Relaxed structures: HfTiO4

In HfTiO4, every Ti atom was replaced by Si, Ge, Zr or Nb. Each began in the structure of HfTiO4, and the atoms and the lattice relaxed within its symmetry.

HfSiO4 (Pc), relaxed in PBE (VASP):
{"group": "Pc", "cell": {"a": 4.701, "b": 4.875, "c": 5.24, "beta": 96.59}, "sites": [["Hf", "2a", 0.7577, 0.2825, 0.026], ["O", "2a", 0.017, 0.4353, 0.3675], ["O", "2a", 0.1265, 0.0279, 0.1311], ["O", "2a", 0.4932, 0.4224, 0.6723], ["O", "2a", 0.5946, 0.075, 0.355], ["Si", "2a", 0.2851, 0.207, 0.4481]]}

HfZrO4 (Pc), held on the lattice of HfTiO4, relaxed in PBE (VASP):
{"group": "Pc", "cell": {"a": 4.976, "b": 4.984, "c": 5.367, "beta": 96.62}, "sites": [["Hf", "2a", 0.7734, 0.2863, 0.0347], ["O", "2a", 0.0044, 0.4753, 0.3498], ["O", "2a", 0.0864, 0.0359, 0.1407], ["O", "2a", 0.505, 0.496, 0.722], ["O", "2a", 0.5916, 0.0002, 0.7842], ["Zr", "2a", 0.3132, 0.2164, 0.4686]]}
